Relaxed structures: BiSeI

Superlattices of BiSeI and BiSeCl were built with (0001) interfaces. Each has n planes of I and then n of Cl, and n was varied. Indices refer to the conventional cell of the ordered crystal (P63mc). Each stands free: its atoms and lattice relaxed, so the two kinds of layer share one in-plane lattice. The two pure crystals are given unstrained, in the same structure.

BiSeI (P63mc), relaxed in r2SCAN+D3(BJ) (VASP):
{"group": "P6_3mc", "cell": {"a": 4.215, "c": 13.581}, "sites": [["Bi", "2b", "1/3", "2/3", 0.9983], ["I", "2a", 0, 0, 0.1562], ["Se", "2b", "1/3", "2/3", 0.3883]]}

BiSeI (P63mc), relaxed in rev-vdW-DF2 (VASP):
{"group": "P6_3mc", "cell": {"a": 4.226, "c": 13.441}, "sites": [["Bi", "2b", "1/3", "2/3", 0.9985], ["I", "2a", 0, 0, 0.1592], ["Se", "2b", "1/3", "2/3", 0.3851]]}

BiSeI (P63mc), relaxed in optPBE-vdW (VASP):
{"group": "P6_3mc", "cell": {"a": 4.281, "c": 13.845}, "sites": [["Bi", "2b", "1/3", "2/3", 0.9984], ["I", "2a", 0, 0, 0.1556], ["Se", "2b", "1/3", "2/3", 0.3888]]}

BiSeI (P63mc), relaxed in HSE06+D3(BJ) (VASP):
{"group": "P6_3mc", "cell": {"a": 4.148, "c": 13.096}, "sites": [["Bi", "2b", "1/3", "2/3", 0.9982], ["I", "2a", 0, 0, 0.1607], ["Se", "2b", "1/3", "2/3", 0.3838]]}

BiSeI (P63mc), relaxed in LDA (SIESTA):
{"group": "P6_3mc", "cell": {"a": 4.178, "c": 12.926}, "sites": [["Bi", "2b", "1/3", "2/3", 0.999], ["I", "2a", 0, 0, 0.1638], ["Se", "2b", "1/3", "2/3", 0.38]]}

Bi2Se2ICl (P3m1), 1 + 1 superlattice, relaxed in rev-vdW-DF2 (VASP):
{"group": "P3m1", "cell": {"a": 4.174, "c": 12.788}, "sites": [["Bi", "1b", "1/3", "2/3", 0.0198], ["Bi", "1c", "2/3", "1/3", 0.4879], ["Cl", "1a", 0, 0, 0.153], ["I", "1a", 0, 0, 0.6595], ["Se", "1b", "1/3", "2/3", 0.3674], ["Se", "1c", "2/3", "1/3", 0.8979]]}

Bi2Se2ICl (P3m1), 1 + 1 superlattice, relaxed in optPBE-vdW (VASP):
{"group": "P3m1", "cell": {"a": 4.223, "c": 13.151}, "sites": [["Bi", "1b", "1/3", "2/3", 0.0202], ["Bi", "1c", "2/3", "1/3", 0.4873], ["Cl", "1a", 0, 0, 0.1505], ["I", "1a", 0, 0, 0.6555], ["Se", "1b", "1/3", "2/3", 0.3703], ["Se", "1c", "2/3", "1/3", 0.9018]]}

Bi2Se2ICl (P3m1), 1 + 1 superlattice, relaxed in HSE06+D3(BJ) (VASP):
{"group": "P3m1", "cell": {"a": 4.109, "c": 12.466}, "sites": [["Bi", "1b", "1/3", "2/3", 0.0198], ["Bi", "1c", "2/3", "1/3", 0.4876], ["Cl", "1a", 0, 0, 0.1539], ["I", "1a", 0, 0, 0.6607], ["Se", "1b", "1/3", "2/3", 0.3665], ["Se", "1c", "2/3", "1/3", 0.8971]]}

Bi2Se2ICl (P3m1), 1 + 1 superlattice, relaxed in LDA (SIESTA):
{"group": "P3m1", "cell": {"a": 4.141, "c": 12.177}, "sites": [["Bi", "1b", "1/3", "2/3", 0.0229], ["Bi", "1c", "2/3", "1/3", 0.486], ["Cl", "1a", 0, 0, 0.1598], ["I", "1a", 0, 0, 0.6633], ["Se", "1b", "1/3", "2/3", 0.3592], ["Se", "1c", "2/3", "1/3", 0.8943]]}

Bi2Se2ICl (P3m1), 2 + 2 superlattice, relaxed in r2SCAN+D3(BJ) (VASP):
{"group": "P3m1", "cell": {"a": 4.163, "c": 25.747}, "sites": [["Bi", "1b", "1/3", "2/3", 0.0183], ["Bi", "1b", "1/3", "2/3", 0.4855], ["Bi", "1c", "2/3", "1/3", 0.2523], ["Bi", "1c", "2/3", "1/3", 0.7514], ["Cl", "1a", 0, 0, 0.0836], ["Cl", "1a", 0, 0, 0.3177], ["I", "1a", 0, 0, 0.57], ["I", "1a", 0, 0, 0.8359], ["Se", "1b", "1/3", "2/3", 0.1931], ["Se", "1b", "1/3", "2/3", 0.6924], ["Se", "1c", "2/3", "1/3", 0.4266], ["Se", "1c", "2/3", "1/3", 0.9589]]}

Bi2Se2ICl (P3m1), 2 + 2 superlattice, relaxed in rev-vdW-DF2 (VASP):
{"group": "P3m1", "cell": {"a": 4.173, "c": 25.57}, "sites": [["Bi", "1b", "1/3", "2/3", 0.0173], ["Bi", "1b", "1/3", "2/3", 0.4866], ["Bi", "1c", "2/3", "1/3", 0.2523], ["Bi", "1c", "2/3", "1/3", 0.7515], ["Cl", "1a", 0, 0, 0.0839], ["Cl", "1a", 0, 0, 0.3191], ["I", "1a", 0, 0, 0.5725], ["I", "1a", 0, 0, 0.8373], ["Se", "1b", "1/3", "2/3", 0.1916], ["Se", "1b", "1/3", "2/3", 0.6909], ["Se", "1c", "2/3", "1/3", 0.4263], ["Se", "1c", "2/3", "1/3", 0.9563]]}

Bi2Se2ICl (P3m1), 2 + 2 superlattice, relaxed in optPBE-vdW (VASP):
{"group": "P3m1", "cell": {"a": 4.223, "c": 26.296}, "sites": [["Bi", "1b", "1/3", "2/3", 0.0178], ["Bi", "1b", "1/3", "2/3", 0.486], ["Bi", "1c", "2/3", "1/3", 0.2523], ["Bi", "1c", "2/3", "1/3", 0.7515], ["Cl", "1a", 0, 0, 0.0829], ["Cl", "1a", 0, 0, 0.3175], ["I", "1a", 0, 0, 0.5701], ["I", "1a", 0, 0, 0.8355], ["Se", "1b", "1/3", "2/3", 0.1933], ["Se", "1b", "1/3", "2/3", 0.6927], ["Se", "1c", "2/3", "1/3", 0.4274], ["Se", "1c", "2/3", "1/3", 0.9586]]}

Bi2Se2ICl (P3m1), 2 + 2 superlattice, relaxed in HSE06+D3(BJ) (VASP):
{"group": "P3m1", "cell": {"a": 4.108, "c": 24.924}, "sites": [["Bi", "1b", "1/3", "2/3", 0.0172], ["Bi", "1b", "1/3", "2/3", 0.4866], ["Bi", "1c", "2/3", "1/3", 0.2525], ["Bi", "1c", "2/3", "1/3", 0.7512], ["Cl", "1a", 0, 0, 0.0843], ["Cl", "1a", 0, 0, 0.3196], ["I", "1a", 0, 0, 0.5731], ["I", "1a", 0, 0, 0.8377], ["Se", "1b", "1/3", "2/3", 0.1914], ["Se", "1b", "1/3", "2/3", 0.6903], ["Se", "1c", "2/3", "1/3", 0.426], ["Se", "1c", "2/3", "1/3", 0.9558]]}

BiSeCl (P63mc), relaxed in r2SCAN+D3(BJ) (VASP):
{"group": "P6_3mc", "cell": {"a": 4.099, "c": 12.25}, "sites": [["Bi", "2b", "1/3", "2/3", 0.0093], ["Cl", "2a", 0, 0, 0.151], ["Se", "2b", "1/3", "2/3", 0.3824]]}

BiSeCl (P63mc), relaxed in optPBE-vdW (VASP):
{"group": "P6_3mc", "cell": {"a": 4.155, "c": 12.518}, "sites": [["Bi", "2b", "1/3", "2/3", 0.0093], ["Cl", "2a", 0, 0, 0.1505], ["Se", "2b", "1/3", "2/3", 0.383]]}

BiSeCl (P63mc), relaxed in HSE06+D3(BJ) (VASP):
{"group": "P6_3mc", "cell": {"a": 4.059, "c": 11.893}, "sites": [["Bi", "2b", "1/3", "2/3", 0.0094], ["Cl", "2a", 0, 0, 0.154], ["Se", "2b", "1/3", "2/3", 0.3794]]}

BiSeCl (P63mc), relaxed in LDA (SIESTA):
{"group": "P6_3mc", "cell": {"a": 4.089, "c": 11.522}, "sites": [["Bi", "2b", "1/3", "2/3", 0.0102], ["Cl", "2a", 0, 0, 0.1594], ["Se", "2b", "1/3", "2/3", 0.3732]]}
